Relaxed structures: MgLa2CoCd

Superlattices of MgLa2CoCd and MgNd2CoCd were built with (100) interfaces. Each has n planes of La and then n of Nd, and n was varied. Each stands free: its atoms and lattice relaxed, so the two kinds of layer share one in-plane lattice. The two pure crystals are given unstrained, in the same structure.

MgLa2CoCd (P4/mmm), unstable to distortion according to a learned potential, relaxed in PBEsol (VASP):
{"group": "P4/mmm", "cell": {"a": 5.101, "c": 5.06}, "sites": [["Cd", "1c", 0.5, 0.5, 0], ["Co", "1b", 0, 0, 0.5], ["La", "2e", 0, 0.5, 0.5], ["Mg", "1a", 0, 0, 0]]}
